Tetragonal Ca2CdZnO4 from first principles

This crystal was modelled from Mg2CdZnO4 (P4/mmm; itself made from Mg3ZnO4 by substitution) by replacing Mg by Ca.

How was it computed?
Quantum ESPRESSO relaxed the cell in PBEsol, with GBRV 1.5 ultrasoft PBEsol pseudopotentials, cutoffs of 60 Ry for the orbitals and 480 Ry for the density, and Gaussian smearing of 0.1 eV. A copy was also relaxed with the machine-learned potential SevenNet-0 and PBE+D3(BJ) (VASP).

Computing times, on virtual CPUs of a shared server
Method | k-points | One run
PBEsol (Quantum ESPRESSO) | 8×8×8 | 1.9 min on 8 CPUs
PBE+D3(BJ) (VASP) | 8×8×8 | not given
SevenNet-0 | n/a | under 1 s on 1 CPU
One run is the wall time to compute the 8-atom cell from scratch, at fixed geometry with those k-points, plus any analysis of its bands, orbitals and charges, which differs between methods.

A machine-learned potential finds that this structure, once disturbed, distorts and gains at least 42 meV per atom.

Where are the atoms?
Tetragonal, P4/mmm (No. 123), with a = 4.646 Å, c = 4.626 Å
O 2f (0, 1/2, 0), 1d (1/2, 1/2, 1/2), 1b (0, 0, 1/2)
Ca 2e (0, 1/2, 1/2)
Zn 1a (0, 0, 0)
Cd 1c (1/2, 1/2, 0)

Ca has 6 O at 2.31 to 2.32 Å; Zn has 6 O at 2.31 to 2.32 Å; Cd has 6 O at 2.31 to 2.32 Å.

What is known of its stability?
At 0 K, SevenNet-0 finds it unstable, with imaginary vibration at the zone centre (down to 165i cm⁻¹).

What does the calculation predict?
Property | Method and value
Band gap (eV) | PBEsol gives 0.03, PBE+D3(BJ) gives 0.07
Formation energy (eV/atom) | PBEsol gives −2.080, SevenNet-0 gives −2.052, PBE+D3(BJ) gives −2.114
Volume per atom (Å³) | PBEsol gives 12.48, SevenNet-0 gives 13.06, PBE+D3(BJ) gives 12.77
Bulk modulus (GPa) | SevenNet-0 gives 115